Relaxed structures: GdRuPdSi2

Films of GdRuPdSi2 with (100) faces were cut to different thicknesses. Each has the bulk's composition, and bare surfaces. The in-plane lattice was held at the bulk's, and all atoms relaxed.

The (100) surface of GdRuPdSi2 (I-4m2), 4.1 Å film, spin-polarized, relaxed in PBE:
10
Lattice="4.0892 0 0 0 10.1389 0 0 0 15.0446" pbc="T T F"
Si 2.045 1.239 6.308
Si 2.045 8.862 6.473
Ru 0 2.366 6.612
Pd 0 7.684 6.576
Gd 2.045 5.196 6.831
Gd 0 0.127 8.214
Ru 2.045 7.436 8.433
Pd 2.045 2.614 8.468
Si 0 3.793 8.572
Si 0 6.308 8.737

The (100) surface of GdRuPdSi2 (I-4m2), 6.1 Å film, spin-polarized, relaxed in PBE:
15
Lattice="4.0892 0 0 0 10.1389 0 0 0 17.0893" pbc="T T F"
Si 2.045 1.312 6.331
Ru 0 2.495 6.562
Gd 2.045 4.932 6.608
Pd 0 7.704 6.606
Si 2.045 8.946 6.578
Gd 0 0.111 8.545
Pd 2.045 2.503 8.545
Si 0 3.777 8.545
Si 0 6.26 8.545
Ru 2.045 7.542 8.545
Ru 0 2.495 10.527
Gd 2.045 4.932 10.481
Pd 0 7.704 10.483
Si 2.045 8.946 10.511
Si 2.045 1.312 10.758

The (100) surface of GdRuPdSi2 (I-4m2), 8.2 Å film, spin-polarized, relaxed in PBE:
20
Lattice="4.0892 0 0 0 10.1389 0 0 0 19.1339" pbc="T T F"
Si 2.045 1.378 6.387
Pd 0 7.741 6.509
Si 2.045 8.977 6.496
Gd 2.045 4.825 6.642
Ru 0 2.514 6.678
Si 0 6.258 8.435
Ru 2.045 7.556 8.435
Gd 0 0.068 8.458
Pd 2.045 2.511 8.673
Si 0 3.797 8.676
Pd 0 7.58 10.461
Si 2.045 8.867 10.458
Si 2.045 1.189 10.699
Ru 0 2.486 10.698
Gd 2.045 5.138 10.676
Ru 2.045 7.584 12.456
Gd 0 9.894 12.492
Pd 2.045 2.671 12.625
Si 0 3.907 12.637
Si 0 6.447 12.747
